Relaxed structures: InGaTe2

Biaxial strain was applied to InGaTe2 in the (001) plane. Positive strain is tensile. Indices refer to the conventional cell of the ordered crystal (I222). On the tetragonal axes of the simpler crystal in which Ga and In aren't told apart, (001) is of the type {100}. The atoms and the rest of the lattice relaxed, so that the only stress is the imposed one.

InGaTe2 (I222), unstable to distortion according to a learned potential, relaxed in PBE (our DFT code):
{"group": "I222", "cell": {"a": 7.007, "b": 8.398, "c": 8.496}, "sites": [["Ga", "2b", 0, 0.5, 0.5], ["Ga", "2c", 0, 0, 0.5], ["In", "2a", 0, 0, 0], ["In", "2d", 0, 0.5, 0], ["Te", "8k", 0.2322, 0.1815, 0.3226]]}

InGaTe2 (I222), unstable to distortion according to a learned potential, relaxed in vdW-DF-C09 (SIESTA):
{"group": "I222", "cell": {"a": 6.958, "b": 8.241, "c": 8.262}, "sites": [["Ga", "2b", 0, 0.5, 0.5], ["Ga", "2c", 0, 0, 0.5], ["In", "2a", 0, 0, 0], ["In", "2d", 0, 0.5, 0], ["Te", "8k", 0.2333, 0.1862, 0.3161]]}

InGaTe2 (I222), -1.5% biaxial strain in the (001) plane, relaxed in PBE (our DFT code):
{"group": "I222", "cell": {"a": 6.901, "b": 8.272, "c": 8.615}, "sites": [["Ga", "2b", 0, 0.5, 0.5], ["Ga", "2c", 0, 0, 0.5], ["In", "2a", 0, 0, 0], ["In", "2d", 0, 0.5, 0], ["Te", "8k", 0.2318, 0.184, 0.3227]]}

InGaTe2 (I222), -1.5% biaxial strain in the (001) plane, relaxed in vdW-DF-C09 (SIESTA):
{"group": "I222", "cell": {"a": 6.854, "b": 8.115, "c": 8.364}, "sites": [["Ga", "2b", 0, 0.5, 0.5], ["Ga", "2c", 0, 0, 0.5], ["In", "2a", 0, 0, 0], ["In", "2d", 0, 0.5, 0], ["Te", "8k", 0.2329, 0.1884, 0.3159]]}

InGaTe2 (I222), -3% biaxial strain in the (001) plane, relaxed in PBE (our DFT code) (doubtful):
{"group": "I222", "cell": {"a": 6.796, "b": 8.146, "c": 8.756}, "sites": [["Ga", "2b", 0, 0.5, 0.5], ["Ga", "2c", 0, 0, 0.5], ["In", "2a", 0, 0, 0], ["In", "2d", 0, 0.5, 0], ["Te", "8k", 0.2314, 0.1861, 0.3228]]}

InGaTe2 (I222), -3% biaxial strain in the (001) plane, relaxed in vdW-DF-C09 (SIESTA):
{"group": "I222", "cell": {"a": 6.75, "b": 7.991, "c": 8.482}, "sites": [["Ga", "2b", 0, 0.5, 0.5], ["Ga", "2c", 0, 0, 0.5], ["In", "2a", 0, 0, 0], ["In", "2d", 0, 0.5, 0], ["Te", "8k", 0.2327, 0.19, 0.3156]]}

InGaTe2 (I222), -4.5% biaxial strain in the (001) plane, relaxed in PBE (our DFT code):
{"group": "I222", "cell": {"a": 6.691, "b": 8.02, "c": 8.92}, "sites": [["Ga", "2b", 0, 0.5, 0.5], ["Ga", "2c", 0, 0, 0.5], ["In", "2a", 0, 0, 0], ["In", "2d", 0, 0.5, 0], ["Te", "8k", 0.2308, 0.1879, 0.323]]}

InGaTe2 (I222), -4.5% biaxial strain in the (001) plane, relaxed in r2SCAN (our DFT code):
{"group": "I222", "cell": {"a": 6.675, "b": 7.992, "c": 8.92}, "sites": [["Ga", "2b", 0, 0.5, 0.5], ["Ga", "2c", 0, 0, 0.5], ["In", "2a", 0, 0, 0], ["In", "2d", 0, 0.5, 0], ["Te", "8k", 0.2306, 0.1858, 0.3264]]}

InGaTe2 (I222), -4.5% biaxial strain in the (001) plane, relaxed in vdW-DF-C09 (SIESTA):
{"group": "I222", "cell": {"a": 6.646, "b": 7.868, "c": 8.629}, "sites": [["Ga", "2b", 0, 0.5, 0.5], ["Ga", "2c", 0, 0, 0.5], ["In", "2a", 0, 0, 0], ["In", "2d", 0, 0.5, 0], ["Te", "8k", 0.232, 0.1918, 0.3158]]}

InGaTe2 (I222), -4.5% biaxial strain in the (001) plane, other dimensions held, relaxed in PBE (our DFT code):
{"group": "I222", "cell": {"a": 6.691, "b": 8.02, "c": 8.496}, "sites": [["Ga", "2b", 0, 0.5, 0.5], ["Ga", "2c", 0, 0, 0.5], ["In", "2a", 0, 0, 0], ["In", "2d", 0, 0.5, 0], ["Te", "8k", 0.2318, 0.1897, 0.3169]]}

InGaTe2 (I222), -4.5% biaxial strain in the (001) plane, other dimensions held, relaxed in vdW-DF-C09 (SIESTA):
{"group": "I222", "cell": {"a": 6.646, "b": 7.868, "c": 8.267}, "sites": [["Ga", "2b", 0, 0.5, 0.5], ["Ga", "2c", 0, 0, 0.5], ["In", "2a", 0, 0, 0], ["In", "2d", 0, 0.5, 0], ["Te", "8k", 0.2332, 0.1935, 0.3111]]}
